Relaxed structures: MgPb2S2Se

One point defect at a time was put into MgPb2S2Se: S vacancy (next to 6 Pb); S vacancy (next to 3 Mg and 3 Pb); Pb vacancy (next to 3 S and 3 Se). The perfect cell has 24 atoms. Its lattice was held, and the atoms relaxed.

A neutral S vacancy (next to 6 Pb) in MgPb2S2Se (P3m1), 24-atom cell, relaxed in HSE06:
{"group": "P3m1", "cell": {"a": 8.158, "c": 10.189}, "sites": [["Mg", "1a", 0, 0, 0.6773], ["Mg", "3d", 0.5026, 0.0053, 0.6805], ["Pb", "1b", "1/3", "2/3", 0.99], ["Pb", "1c", "2/3", "1/3", 0.339], ["Pb", "3d", 0.1642, 0.3285, 0.3366], ["Pb", "3d", 0.3187, 0.1594, 0.9956], ["S", "1c", "2/3", "1/3", 0.8063], ["S", "3d", 0.0001, 0.5, 0.1593], ["S", "3d", 0.166, 0.3321, 0.8052], ["Se", "1b", "1/3", "2/3", 0.5212], ["Se", "3d", 0.3324, 0.1662, 0.5245]]}

A neutral S vacancy (next to 6 Pb) in MgPb2S2Se (P3m1), 24-atom cell, relaxed in PBEsol:
{"group": "P3m1", "cell": {"a": 8.1, "c": 10.086}, "sites": [["Mg", "1a", 0, 0, 0.6769], ["Mg", "3d", 0.5018, 0.0036, 0.6794], ["Pb", "1b", "1/3", "2/3", 0.9898], ["Pb", "1c", "2/3", "1/3", 0.3378], ["Pb", "3d", 0.163, 0.3259, 0.3344], ["Pb", "3d", 0.3188, 0.1594, 0.9957], ["S", "1c", "2/3", "1/3", 0.8098], ["S", "3d", 0.1661, 0.3322, 0.8063], ["S", "3d", 0.5, 0.0001, 0.1601], ["Se", "1b", "1/3", "2/3", 0.5211], ["Se", "3d", 0.3326, 0.1663, 0.5253]]}

A neutral S vacancy (next to 6 Pb) in MgPb2S2Se (P3m1), 24-atom cell, relaxed in r2SCAN:
{"group": "P3m1", "cell": {"a": 8.16, "c": 10.226}, "sites": [["Mg", "1a", 0, 0, 0.6768], ["Mg", "3d", 0.5027, 0.0054, 0.6804], ["Pb", "1b", "1/3", "2/3", 0.9898], ["Pb", "1c", "2/3", "1/3", 0.3388], ["Pb", "3d", 0.1638, 0.3276, 0.3363], ["Pb", "3d", 0.318, 0.159, 0.9961], ["S", "1c", "2/3", "1/3", 0.8069], ["S", "3d", 0, 0.5, 0.1595], ["S", "3d", 0.1663, 0.3325, 0.8047], ["Se", "1b", "1/3", "2/3", 0.5201], ["Se", "3d", 0.3327, 0.1663, 0.5251]]}

A neutral S vacancy (next to 6 Pb) in MgPb2S2Se (P3m1), 24-atom cell, relaxed in r2SCAN+rVV10:
{"group": "P3m1", "cell": {"a": 8.119, "c": 10.181}, "sites": [["Mg", "1a", 0, 0, 0.6766], ["Mg", "3d", 0.5023, 0.0045, 0.6797], ["Pb", "1b", "1/3", "2/3", 0.9893], ["Pb", "1c", "2/3", "1/3", 0.3389], ["Pb", "3d", 0.163, 0.326, 0.3352], ["Pb", "3d", 0.3179, 0.159, 0.9963], ["S", "1c", "2/3", "1/3", 0.8084], ["S", "3d", 0, 0.5, 0.16], ["S", "3d", 0.1663, 0.3326, 0.8051], ["Se", "1b", "1/3", "2/3", 0.52], ["Se", "3d", 0.3327, 0.1664, 0.5256]]}

A neutral S vacancy (next to 3 Mg and 3 Pb) in MgPb2S2Se (P3m1), 24-atom cell, relaxed in HSE06:
{"group": "P3m1", "cell": {"a": 8.158, "c": 10.189}, "sites": [["Mg", "1b", "1/3", "2/3", 0.6859], ["Mg", "3d", 0.3701, 0.1851, 0.6652], ["Pb", "1a", 0, 0, 0.353], ["Pb", "1c", "2/3", "1/3", 0.9912], ["Pb", "3d", 0.013, 0.5065, 0.3299], ["Pb", "3d", 0.151, 0.302, 0.9864], ["S", "1b", "1/3", "2/3", 0.1657], ["S", "3d", 0.3308, 0.1654, 0.1647], ["S", "3d", 0.5041, 0.0083, 0.8075], ["Se", "1c", "2/3", "1/3", 0.5118], ["Se", "3d", 0.1627, 0.3255, 0.5419]]}

A neutral S vacancy (next to 3 Mg and 3 Pb) in MgPb2S2Se (P3m1), 24-atom cell, relaxed in PBEsol:
{"group": "P3m1", "cell": {"a": 8.1, "c": 10.086}, "sites": [["Mg", "1b", "1/3", "2/3", 0.6847], ["Mg", "3d", 0.3654, 0.1827, 0.6674], ["Pb", "1a", 0, 0, 0.3487], ["Pb", "1c", "2/3", "1/3", 0.996], ["Pb", "3d", 0.0143, 0.5072, 0.3302], ["Pb", "3d", 0.1537, 0.3074, 0.9844], ["S", "1b", "1/3", "2/3", 0.1535], ["S", "3d", 0.3311, 0.1655, 0.1663], ["S", "3d", 0.5032, 0.0063, 0.8101], ["Se", "1c", "2/3", "1/3", 0.5109], ["Se", "3d", 0.1632, 0.3264, 0.5416]]}

A neutral S vacancy (next to 3 Mg and 3 Pb) in MgPb2S2Se (P3m1), 24-atom cell, relaxed in r2SCAN:
{"group": "P3m1", "cell": {"a": 8.16, "c": 10.226}, "sites": [["Mg", "1b", "1/3", "2/3", 0.6855], ["Mg", "3d", 0.3698, 0.1849, 0.6646], ["Pb", "1a", 0, 0, 0.3537], ["Pb", "1c", "2/3", "1/3", 0.9923], ["Pb", "3d", 0.0129, 0.5065, 0.3291], ["Pb", "3d", 0.1513, 0.3026, 0.9855], ["S", "1b", "1/3", "2/3", 0.1633], ["S", "3d", 0.331, 0.1655, 0.1656], ["S", "3d", 0.5042, 0.0084, 0.8078], ["Se", "1c", "2/3", "1/3", 0.512], ["Se", "3d", 0.1626, 0.3252, 0.5431]]}

A neutral S vacancy (next to 3 Mg and 3 Pb) in MgPb2S2Se (P3m1), 24-atom cell, relaxed in r2SCAN+rVV10:
{"group": "P3m1", "cell": {"a": 8.119, "c": 10.181}, "sites": [["Mg", "1b", "1/3", "2/3", 0.6848], ["Mg", "3d", 0.3676, 0.1838, 0.6655], ["Pb", "1a", 0, 0, 0.3519], ["Pb", "1c", "2/3", "1/3", 0.9942], ["Pb", "3d", 0.0135, 0.5067, 0.3293], ["Pb", "3d", 0.1523, 0.3046, 0.9841], ["S", "1b", "1/3", "2/3", 0.159], ["S", "3d", 0.331, 0.1655, 0.1664], ["S", "3d", 0.5039, 0.0077, 0.8089], ["Se", "1c", "2/3", "1/3", 0.5119], ["Se", "3d", 0.1628, 0.3256, 0.5432]]}

A neutral Pb vacancy (next to 3 S and 3 Se) in MgPb2S2Se (P3m1), 24-atom cell, relaxed in HSE06:
{"group": "P3m1", "cell": {"a": 8.158, "c": 10.189}, "sites": [["Mg", "1b", "1/3", "2/3", 0.6548], ["Mg", "3d", 0.3275, 0.1638, 0.6773], ["Pb", "1c", "2/3", "1/3", 0.9841], ["Pb", "3d", 0.0032, 0.5016, 0.3477], ["Pb", "3d", 0.1662, 0.3324, 0.995], ["S", "1a", 0, 0, 0.8085], ["S", "1b", "1/3", "2/3", 0.1636], ["S", "3d", 0.3602, 0.1801, 0.1409], ["S", "3d", 0.5151, 0.0301, 0.8139], ["Se", "1c", "2/3", "1/3", 0.5233], ["Se", "3d", 0.1694, 0.3389, 0.5344]]}

A neutral Pb vacancy (next to 3 S and 3 Se) in MgPb2S2Se (P3m1), 24-atom cell, relaxed in PBEsol:
{"group": "P3m1", "cell": {"a": 8.1, "c": 10.086}, "sites": [["Mg", "1b", "1/3", "2/3", 0.6672], ["Mg", "3d", 0.3287, 0.1644, 0.6752], ["Pb", "1c", "2/3", "1/3", 0.991], ["Pb", "3d", 0.0031, 0.5016, 0.3445], ["Pb", "3d", 0.1651, 0.3301, 0.9952], ["S", "1a", 0, 0, 0.8074], ["S", "1b", "1/3", "2/3", 0.1625], ["S", "3d", 0.3453, 0.1727, 0.1519], ["S", "3d", 0.5047, 0.0094, 0.8064], ["Se", "1c", "2/3", "1/3", 0.5245], ["Se", "3d", 0.169, 0.338, 0.5298]]}

A neutral Pb vacancy (next to 3 S and 3 Se) in MgPb2S2Se (P3m1), 24-atom cell, relaxed in r2SCAN:
{"group": "P3m1", "cell": {"a": 8.16, "c": 10.226}, "sites": [["Mg", "1b", "1/3", "2/3", 0.664], ["Mg", "3d", 0.3275, 0.1637, 0.6764], ["Pb", "1c", "2/3", "1/3", 0.9875], ["Pb", "3d", 0.0038, 0.5019, 0.348], ["Pb", "3d", 0.1654, 0.3308, 0.9963], ["S", "1a", 0, 0, 0.8066], ["S", "1b", "1/3", "2/3", 0.162], ["S", "3d", 0.3499, 0.175, 0.1468], ["S", "3d", 0.5085, 0.017, 0.8069], ["Se", "1c", "2/3", "1/3", 0.5231], ["Se", "3d", 0.1694, 0.3389, 0.5317]]}

A neutral Pb vacancy (next to 3 S and 3 Se) in MgPb2S2Se (P3m1), 24-atom cell, relaxed in r2SCAN+rVV10:
{"group": "P3m1", "cell": {"a": 8.119, "c": 10.181}, "sites": [["Mg", "1b", "1/3", "2/3", 0.6659], ["Mg", "3d", 0.3281, 0.164, 0.6755], ["Pb", "1c", "2/3", "1/3", 0.9906], ["Pb", "3d", 0.0034, 0.5017, 0.3465], ["Pb", "3d", 0.1652, 0.3303, 0.9957], ["S", "1a", 0, 0, 0.8063], ["S", "1b", "1/3", "2/3", 0.1621], ["S", "3d", 0.3455, 0.1727, 0.1506], ["S", "3d", 0.5058, 0.0117, 0.8061], ["Se", "1c", "2/3", "1/3", 0.5243], ["Se", "3d", 0.1687, 0.3374, 0.5297]]}
